Relaxed structures: Si3N4

One point defect at a time was put into Si3N4: N vacancy; Si vacancy (4-fold site). The perfect cell has 28 atoms. Its lattice was held, and the atoms relaxed.

A neutral N vacancy in Si3N4 (Fd-3m), 28-atom cell, spin-polarized, relaxed in r2SCAN (VASP):
27
Lattice="-2.7335 2.7335 3.8657 -2.7335 2.7335 -3.8657 -5.4669 -5.4669 0" pbc="T T T"
Si -4.104 0.002 -2.895
N -2.768 1.275 -2.805
Si -8.169 -1.357 -0.996
Si -2.737 -1.365 -0.962
N -6.892 -0.004 -1.032
N -4.038 -0.005 -1.014
N -1.496 0.004 -1.007
Si -2.744 1.37 -0.956
N -6.912 -2.73 -0.909
N -4.026 2.773 -0.892
Si -5.462 0.009 0.003
Si -4.093 -2.752 0.948
N -2.743 -1.453 0.912
N -8.199 -1.443 0.912
N -8.214 1.42 0.883
N -2.729 1.476 0.941
N -5.481 -4.009 1.041
Si -6.792 -2.734 0.951
N -5.452 -1.444 1.005
N -5.475 1.444 1.027
Si -4.113 2.752 0.989
Si -8.205 -0.012 1.928
Si -2.728 0.014 1.939
Si -5.425 -1.379 2.861
N -6.754 -0.039 2.947
N -4.181 -0.003 2.954
Si -2.721 2.722 3.849

A neutral Si vacancy (4-fold site) in Si3N4 (Fd-3m), 28-atom cell, relaxed in r2SCAN (VASP) (doubtful: the cell, or its vacuum, may be too small for this result):
{"group": "P-4m2", "cell": {"a": 5.467, "c": 7.731}, "sites": [["N", "4j", 0, 0.2302, 0.3748], ["N", "4j", 0, 0.3226, 0.8542], ["N", "4k", 0.2403, 0.5, 0.6229], ["N", "4k", 0.2662, 0.5, 0.1183], ["Si", "1c", 0.5, 0.5, 0.5], ["Si", "2g", 0, 0.5, 0.2451], ["Si", "4j", 0, 0.258, 0.6206], ["Si", "4k", 0.2677, 0.5, 0.8692]]}
